Relaxed structures: Ge2SnC2

In Ge2SnC2, every Sn atom was replaced by Si or Pb. Each began in the structure of Ge2SnC2, and the atoms and the lattice relaxed within its symmetry.

Ge2SnC2 (C2/m), relaxed in PBEsol (VASP):
{"group": "C2/m", "cell": {"a": 14.001, "b": 2.973, "c": 7.836, "beta": 116.22}, "sites": [["C", "4i", 0.1835, 0, 0.1559], ["C", "4i", 0.2239, 0, 0.0093], ["Ge", "4i", 0.0905, 0.5, 0.1541], ["Ge", "4i", 0.1952, 0.5, 0.5731], ["Sn", "4i", 0.0637, 0, 0.7134]]}

Ge2SiC2 (C2/m), unstable to distortion according to a learned potential, relaxed in r2SCAN (VASP):
{"group": "C2/m", "cell": {"a": 13.579, "b": 2.991, "c": 7.438, "beta": 114.94}, "sites": [["C", "4i", 0.1832, 0, 0.2275], ["C", "4i", 0.2154, 0, 0.4484], ["Ge", "4i", 0.1023, 0.5, 0.0653], ["Ge", "4i", 0.1745, 0.5, 0.8025], ["Si", "4i", 0.0909, 0, 0.5189]]}

Ge2SiC2 (C2/m), unstable to distortion according to a learned potential, relaxed in PBEsol (VASP):
{"group": "C2/m", "cell": {"a": 13.702, "b": 2.934, "c": 7.421, "beta": 116.22}, "sites": [["C", "4i", 0.1857, 0, 0.2262], ["C", "4i", 0.2178, 0, 0.4474], ["Ge", "4i", 0.1021, 0.5, 0.0592], ["Ge", "4i", 0.1725, 0.5, 0.7962], ["Si", "4i", 0.0862, 0, 0.4964]]}

Ge2PbC2 (C2/m), unstable to distortion according to a learned potential, relaxed in PBEsol (VASP):
{"group": "C2/m", "cell": {"a": 14.373, "b": 2.969, "c": 8.138, "beta": 116.92}, "sites": [["C", "4i", 0.1873, 0, 0.1516], ["C", "4i", 0.2312, 0, 0.0191], ["Ge", "4i", 0.098, 0.5, 0.152], ["Ge", "4i", 0.1952, 0.5, 0.5732], ["Pb", "4i", 0.0537, 0, 0.717]]}
